Relaxed structures: Ti4Co7Ge6

Shear strain was applied to Ti4Co7Ge6 between [110] and [001]. The strain is the decrease of the right angle between them, in hundredths of a radian. Indices refer to the conventional cell of the ordered crystal (Im-3m). Only the atoms relaxed in the strained cells.

Ti4Co7Ge6 (Im-3m), +2.25% shear strain between [110] and [001], relaxed in PBEsol (VASP):
{"group": "C2/m", "cell": {"a": 7.56, "b": 10.691, "c": 6.477, "beta": 124.4}, "sites": [["Co", "2a", 0, 0, 0], ["Co", "4h", 0, 0.2503, 0.5], ["Co", "8j", 0.1247, 0.375, 0.25], ["Ge", "4i", 0.187, 0.5, 0.9991], ["Ge", "8j", 0.1568, 0.1563, 0.3127], ["Ti", "2c", 0, 0, 0.5], ["Ti", "2d", 0, 0.5, 0.5], ["Ti", "4e", 0.25, 0.25, 0]]}

Ti4Co7Ge6 (Im-3m), +4.5% shear strain between [110] and [001], relaxed in PBEsol (VASP):
{"group": "C2/m", "cell": {"a": 7.562, "b": 10.691, "c": 6.408, "beta": 123.54}, "sites": [["Co", "2a", 0, 0, 0], ["Co", "4h", 0, 0.2506, 0.5], ["Co", "8j", 0.1244, 0.375, 0.2499], ["Ge", "4i", 0.1867, 0.5, 0.9983], ["Ge", "8j", 0.1573, 0.1562, 0.3128], ["Ti", "2c", 0, 0, 0.5], ["Ti", "2d", 0, 0.5, 0.5], ["Ti", "4e", 0.25, 0.25, 0]]}

Ti4Co7Ge6 (Im-3m), +6.75% shear strain between [110] and [001], relaxed in PBEsol (VASP):
{"group": "C2/m", "cell": {"a": 7.564, "b": 10.691, "c": 6.339, "beta": 122.67}, "sites": [["Co", "2a", 0, 0, 0], ["Co", "4h", 0, 0.2509, 0.5], ["Co", "8j", 0.1241, 0.375, 0.2499], ["Ge", "4i", 0.1866, 0.5, 0.9974], ["Ge", "8j", 0.1578, 0.156, 0.313], ["Ti", "2c", 0, 0, 0.5], ["Ti", "2d", 0, 0.5, 0.5], ["Ti", "4e", 0.25, 0.25, 0]]}
